Relaxed structures: Fe3Ga

A uniaxial stress strained Fe3Ga along [0001]. Positive strain is tensile. The atoms and the rest of the lattice relaxed, so that the only stress is the imposed one.

Fe3Ga (P63/mmc), -0.8% uniaxial strain along [0001], spin-polarized, relaxed in PBEsol (our DFT code):
{"group": "P6_3/mmc", "cell": {"a": 5.102, "c": 4.079}, "sites": [["Fe", "6h", 0.1598, 0.3195, 0.75], ["Ga", "2c", "1/3", "2/3", 0.25]]}

Fe3Ga (P63/mmc), -0.8% uniaxial strain along [0001], spin-polarized, relaxed in LDA (VASP):
{"group": "P6_3/mmc", "cell": {"a": 5.012, "c": 4.014}, "sites": [["Fe", "6h", 0.1604, 0.3208, 0.75], ["Ga", "2c", "1/3", "2/3", 0.25]]}

Fe3Ga (P63/mmc), -0.8% uniaxial strain along [0001], spin-polarized, relaxed in r2SCAN (our DFT code):
{"group": "P6_3/mmc", "cell": {"a": 5.171, "c": 4.188}, "sites": [["Fe", "6h", 0.1595, 0.319, 0.75], ["Ga", "2c", "1/3", "2/3", 0.25]]}

Fe3Ga (P63/mmc), -0.8% uniaxial strain along [0001], spin-polarized, relaxed in HSE06 (our DFT code) (doubtful):
{"group": "P6_3/mmc", "cell": {"a": 5.248, "c": 4.361}, "sites": [["Fe", "6h", 0.1627, 0.3254, 0.75], ["Ga", "2c", "1/3", "2/3", 0.25]]}

Fe3Ga (P63/mmc), +0.8% uniaxial strain along [0001], spin-polarized, relaxed in PBEsol (our DFT code):
{"group": "P6_3/mmc", "cell": {"a": 5.085, "c": 4.145}, "sites": [["Fe", "6h", 0.16, 0.3201, 0.75], ["Ga", "2c", "1/3", "2/3", 0.25]]}

Fe3Ga (P63/mmc), +0.8% uniaxial strain along [0001], spin-polarized, relaxed in LDA (VASP):
{"group": "P6_3/mmc", "cell": {"a": 4.99, "c": 4.079}, "sites": [["Fe", "6h", 0.1607, 0.3215, 0.75], ["Ga", "2c", "1/3", "2/3", 0.25]]}

Fe3Ga (P63/mmc), +0.8% uniaxial strain along [0001], spin-polarized, relaxed in r2SCAN (our DFT code):
{"group": "P6_3/mmc", "cell": {"a": 5.151, "c": 4.256}, "sites": [["Fe", "6h", 0.1595, 0.319, 0.75], ["Ga", "2c", "1/3", "2/3", 0.25]]}

Fe3Ga (P63/mmc), +0.8% uniaxial strain along [0001], spin-polarized, relaxed in HSE06 (our DFT code) (doubtful):
{"group": "P6_3/mmc", "cell": {"a": 5.233, "c": 4.432}, "sites": [["Fe", "6h", 0.1628, 0.3257, 0.75], ["Ga", "2c", "1/3", "2/3", 0.25]]}

Fe3Ga (P63/mmc), +1.6% uniaxial strain along [0001], spin-polarized, relaxed in PBEsol (our DFT code):
{"group": "P6_3/mmc", "cell": {"a": 5.077, "c": 4.178}, "sites": [["Fe", "6h", 0.1601, 0.3202, 0.75], ["Ga", "2c", "1/3", "2/3", 0.25]]}

Fe3Ga (P63/mmc), +1.6% uniaxial strain along [0001], spin-polarized, relaxed in LDA (VASP):
{"group": "P6_3/mmc", "cell": {"a": 4.98, "c": 4.111}, "sites": [["Fe", "6h", 0.1609, 0.3218, 0.75], ["Ga", "2c", "1/3", "2/3", 0.25]]}

Fe3Ga (P63/mmc), +1.6% uniaxial strain along [0001], spin-polarized, relaxed in r2SCAN (our DFT code):
{"group": "P6_3/mmc", "cell": {"a": 5.143, "c": 4.29}, "sites": [["Fe", "6h", 0.1595, 0.319, 0.75], ["Ga", "2c", "1/3", "2/3", 0.25]]}

Fe3Ga (P63/mmc), +1.6% uniaxial strain along [0001], spin-polarized, relaxed in HSE06 (our DFT code) (doubtful):
{"group": "P6_3/mmc", "cell": {"a": 5.228, "c": 4.467}, "sites": [["Fe", "6h", 0.1629, 0.3258, 0.75], ["Ga", "2c", "1/3", "2/3", 0.25]]}

Fe3Ga (P63/mmc), +1.6% uniaxial strain along [0001], spin-polarized, relaxed in HISS (our DFT code) (doubtful):
{"group": "P6_3/mmc", "cell": {"a": 5.256, "c": 4.499}, "sites": [["Fe", "6h", 0.1637, 0.3274, 0.75], ["Ga", "2c", "1/3", "2/3", 0.25]]}

Fe3Ga (P63/mmc), +1.6% uniaxial strain along [0001], other dimensions held, spin-polarized, relaxed in PBEsol (our DFT code):
{"group": "P6_3/mmc", "cell": {"a": 5.093, "c": 4.178}, "sites": [["Fe", "6h", 0.16, 0.3199, 0.75], ["Ga", "2c", "1/3", "2/3", 0.25]]}

Fe3Ga (P63/mmc), +1.6% uniaxial strain along [0001], other dimensions held, spin-polarized, relaxed in LDA (VASP):
{"group": "P6_3/mmc", "cell": {"a": 5.0, "c": 4.111}, "sites": [["Fe", "6h", 0.1605, 0.321, 0.75], ["Ga", "2c", "1/3", "2/3", 0.25]]}

Fe3Ga (P63/mmc), +1.6% uniaxial strain along [0001], other dimensions held, spin-polarized, relaxed in r2SCAN (our DFT code):
{"group": "P6_3/mmc", "cell": {"a": 5.161, "c": 4.29}, "sites": [["Fe", "6h", 0.1594, 0.3187, 0.75], ["Ga", "2c", "1/3", "2/3", 0.25]]}

Fe3Ga (P63/mmc), +1.6% uniaxial strain along [0001], other dimensions held, spin-polarized, relaxed in HSE06 (our DFT code) (doubtful):
{"group": "P6_3/mmc", "cell": {"a": 5.242, "c": 4.467}, "sites": [["Fe", "6h", 0.1629, 0.3258, 0.75], ["Ga", "2c", "1/3", "2/3", 0.25]]}
